Relaxed structures: MgHgSeTe

One point defect at a time was put into MgHgSeTe: Mg vacancy; Te-on-Se antisite; Hg vacancy. The perfect cell has 32 atoms. Its lattice was held, and the atoms relaxed.

A neutral Mg vacancy in MgHgSeTe (Pmm2), 32-atom cell, relaxed in r2SCAN:
{"group": "Fmm2", "cell": {"a": 17.928, "b": 17.939, "c": 12.378}, "sites": [["Hg", "16e", 0.1162, 0.1257, 0.9863], ["Hg", "16e", 0.1265, 0.1179, 0.4973], ["Mg", "4a", 0, 0, 0.2589], ["Mg", "8b", 0.25, 0.25, 0.2633], ["Mg", "8c", 0, 0.2477, 0.2636], ["Mg", "8d", 0.2447, 0, 0.7607], ["Se", "8c", 0, 0.1229, 0.3696], ["Se", "8c", 0, 0.1233, 0.8563], ["Se", "16e", 0.2491, 0.1241, 0.8697], ["Te", "8d", 0.1089, 0, 0.6409], ["Te", "8d", 0.1279, 0, 0.1251], ["Te", "16e", 0.1251, 0.2495, 0.6268]]}

A neutral Mg vacancy in MgHgSeTe (Pmm2), 32-atom cell, relaxed in PBEsol:
{"group": "Fmm2", "cell": {"a": 17.786, "b": 17.886, "c": 12.282}, "sites": [["Hg", "16e", 0.1169, 0.1254, 0.9849], ["Hg", "16e", 0.1255, 0.1176, 0.4985], ["Mg", "4a", 0, 0, 0.2584], ["Mg", "8b", 0.25, 0.25, 0.2637], ["Mg", "8c", 0, 0.2491, 0.2646], ["Mg", "8d", 0.2436, 0, 0.7598], ["Se", "8c", 0, 0.1201, 0.8546], ["Se", "8c", 0, 0.1233, 0.3706], ["Se", "16e", 0.2498, 0.1238, 0.8714], ["Te", "8d", 0.1052, 0, 0.6427], ["Te", "8d", 0.1282, 0, 0.1237], ["Te", "16e", 0.1249, 0.2497, 0.6253]]}

A neutral Te-on-Se antisite in MgHgSeTe (Pmm2), 32-atom cell, relaxed in r2SCAN:
{"group": "Fmm2", "cell": {"a": 17.928, "b": 17.939, "c": 12.378}, "sites": [["Hg", "8d", 0.123, 0, 0.3687], ["Hg", "8d", 0.1275, 0, 0.87], ["Hg", "16e", 0.1272, 0.2486, 0.8671], ["Mg", "8c", 0, 0.1242, 0.1368], ["Mg", "8c", 0, 0.1362, 0.628], ["Mg", "16e", 0.25, 0.1241, 0.1383], ["Se", "4a", 0, 0, 0.2422], ["Se", "8b", 0.25, 0.25, 0.2405], ["Se", "8c", 0, 0.2466, 0.2458], ["Se", "8d", 0.2481, 0, 0.2444], ["Te", "4a", 0, 0, 0.7375], ["Te", "16e", 0.1256, 0.1253, 0.0056], ["Te", "16e", 0.1267, 0.126, 0.502]]}

A neutral Te-on-Se antisite in MgHgSeTe (Pmm2), 32-atom cell, relaxed in PBEsol:
{"group": "Fmm2", "cell": {"a": 17.786, "b": 17.886, "c": 12.282}, "sites": [["Hg", "8d", 0.1228, 0, 0.3685], ["Hg", "8d", 0.1271, 0, 0.8697], ["Hg", "16e", 0.1274, 0.2488, 0.8671], ["Mg", "8c", 0, 0.1243, 0.1368], ["Mg", "8c", 0, 0.1368, 0.6282], ["Mg", "16e", 0.2499, 0.1239, 0.1387], ["Se", "4a", 0, 0, 0.2431], ["Se", "8b", 0.25, 0.25, 0.2411], ["Se", "8c", 0, 0.2463, 0.2477], ["Se", "8d", 0.2481, 0, 0.246], ["Te", "4a", 0, 0, 0.7366], ["Te", "16e", 0.1256, 0.1253, 0.0042], ["Te", "16e", 0.1268, 0.1259, 0.5011]]}

A neutral Hg vacancy in MgHgSeTe (Pmm2), 32-atom cell, relaxed in r2SCAN:
{"group": "Fmm2", "cell": {"a": 17.928, "b": 17.939, "c": 12.378}, "sites": [["Hg", "4a", 0, 0, 0.4964], ["Hg", "8b", 0.25, 0.25, 0.4918], ["Hg", "8c", 0, 0.2381, 0.0004], ["Hg", "8d", 0.2433, 0, 0.9833], ["Mg", "16e", 0.1208, 0.1239, 0.2607], ["Mg", "16e", 0.1257, 0.1231, 0.7642], ["Se", "8d", 0.1208, 0, 0.8697], ["Se", "8d", 0.1248, 0, 0.371], ["Se", "16e", 0.1237, 0.25, 0.8681], ["Te", "8c", 0, 0.1055, 0.1193], ["Te", "8c", 0, 0.1292, 0.6281], ["Te", "16e", 0.2488, 0.1238, 0.1281]]}

A neutral Hg vacancy in MgHgSeTe (Pmm2), 32-atom cell, relaxed in PBEsol:
{"group": "Fmm2", "cell": {"a": 17.786, "b": 17.886, "c": 12.282}, "sites": [["Hg", "4a", 0, 0, 0.4966], ["Hg", "8b", 0.25, 0.25, 0.4924], ["Hg", "8c", 0, 0.2391, 0.0017], ["Hg", "8d", 0.2457, 0, 0.9829], ["Mg", "16e", 0.1196, 0.1244, 0.2578], ["Mg", "16e", 0.1257, 0.1225, 0.7666], ["Se", "8d", 0.1192, 0, 0.8765], ["Se", "8d", 0.124, 0, 0.37], ["Se", "16e", 0.1234, 0.2496, 0.3696], ["Te", "8c", 0, 0.1037, 0.1123], ["Te", "8c", 0, 0.1286, 0.6281], ["Te", "16e", 0.2494, 0.1235, 0.1269]]}
